Orthorhombic LiCuHf2Se5 from first principles

LiCuHf2Se5 was modelled from NaCuHf2Se5 (Cmcm) by replacing Na by Li.

How was it computed?
Quantum ESPRESSO relaxed the cell in PBE, with GBRV 1.5 ultrasoft PBE pseudopotentials, cutoffs of 45 Ry for the orbitals and 360 Ry for the density, and Gaussian smearing of 0.02 eV. That geometry also served for the hybrid HSE06 (VASP). A copy was also relaxed with the machine-learned potential MACE-MPA-0+D3(BJ).

Computing times, on virtual CPUs of a shared server
Method | k-points | One run
PBE (Quantum ESPRESSO) | 6×6×2 | 7.2 min on 16 CPUs
HSE06 (VASP) | 4×4×1 | not given
MACE-MPA-0+D3(BJ) | n/a | under 1 s on 1 CPU
One run is the wall time to compute the 18-atom cell from scratch, at fixed geometry with those k-points, plus any analysis of its bands, orbitals and charges, which differs between methods.

Where are the atoms?
The crystal is orthorhombic (Cmcm). Its primitive cell in POSCAR format:
LiCuHf2Se5
1.0
1.8882 -6.9021 0
1.8882 6.9021 0
0 0 16.3949
Li Cu Se Hf
2 2 10 4
Direct
0.968 0.032 0.25
0.032 0.968 0.75
0.3037 0.6963 0.25
0.6963 0.3037 0.75
0.1525 0.8475 0.4459
0.8475 0.1525 0.9459
0.3102 0.6898 0.75
0.414 0.586 0.3657
0.1525 0.8475 0.0541
0.586 0.414 0.8657
0.586 0.414 0.6343
0.414 0.586 0.1343
0.8475 0.1525 0.5541
0.6898 0.3102 0.25
0.2218 0.7782 0.8988
0.7782 0.2218 0.3988
0.2218 0.7782 0.6012
0.7782 0.2218 0.1012

What does the calculation predict?
Band gap (eV): PBE gives 0.49, HSE06 gives 1.19
Formation energy (eV/atom): PBE gives −1.147, MACE-MPA-0+D3(BJ) gives −1.176
Volume per atom (Å³): PBE gives 23.74, MACE-MPA-0+D3(BJ) gives 21.02
Bulk modulus (GPa): MACE-MPA-0+D3(BJ) gives 47

In PBE the gap is nearly direct; the valence edge is mainly Se p; the conduction edge is mainly Hf d.

What is known of its stability?
At 0 K, MACE-MPA-0+D3(BJ) finds no imaginary vibration in a supercell of 72 atoms.